Relaxed structures: W2MoC3

In W2MoC3, a fraction x of the Mo atoms was replaced by Nb. Every composition used one cell of 12 atoms with 2 of these sites, and the atoms and the lattice relaxed.

W2MoC3 (Cm), relaxed in PBEsol (VASP):
{"group": "Cm", "cell": {"a": 7.556, "b": 2.899, "c": 11.521, "beta": 102.32}, "sites": [["C", "2a", 0.0549, 0, 0.6943], ["C", "2a", 0.0559, 0, 0.1948], ["C", "2a", 0.2222, 0.5, 0.0276], ["C", "2a", 0.2226, 0.5, 0.5279], ["C", "2a", 0.3882, 0, 0.8607], ["C", "2a", 0.3896, 0, 0.3615], ["Mo", "2a", 0.0004, 0, 0.5004], ["Mo", "2a", 0.3332, 0, 0.666], ["W", "2a", 0.1659, 0.5, 0.8327], ["W", "2a", 0.1671, 0.5, 0.3342], ["W", "2a", 0.3336, 0, 0.1668], ["W", "2a", 0.4998, 0.5, 0.9998]]}

W4NbMoC6 (Cm), relaxed in PBEsol (VASP):
{"group": "Cm", "cell": {"a": 7.589, "b": 2.914, "c": 11.612, "beta": 102.5}, "sites": [["C", "2a", 0.056, 0, 0.6985], ["C", "2a", 0.0563, 0, 0.1929], ["C", "2a", 0.2212, 0.5, 0.0273], ["C", "2a", 0.2264, 0.5, 0.5298], ["C", "2a", 0.386, 0, 0.3553], ["C", "2a", 0.3878, 0, 0.8628], ["Mo", "2a", 0.3324, 0, 0.6682], ["Nb", "2a", 0.0008, 0, 0.501], ["W", "2a", 0.1648, 0.5, 0.8343], ["W", "2a", 0.1689, 0.5, 0.3312], ["W", "2a", 0.3336, 0, 0.1655], ["W", "2a", 0.4991, 0.5, 0.9999]]}

W2NbC3 (Cm), relaxed in PBEsol (VASP):
{"group": "Cm", "cell": {"a": 7.593, "b": 2.938, "c": 11.717, "beta": 102.54}, "sites": [["C", "2a", 0.0553, 0, 0.1926], ["C", "2a", 0.058, 0, 0.7019], ["C", "2a", 0.2211, 0.5, 0.0294], ["C", "2a", 0.2234, 0.5, 0.5226], ["C", "2a", 0.3866, 0, 0.3531], ["C", "2a", 0.3886, 0, 0.8669], ["Nb", "2a", 0.0029, 0, 0.4967], ["Nb", "2a", 0.3322, 0, 0.6693], ["W", "2a", 0.1644, 0.5, 0.8371], ["W", "2a", 0.1689, 0.5, 0.3298], ["W", "2a", 0.3332, 0, 0.1654], ["W", "2a", 0.4987, 0.5, 0.0017]]}
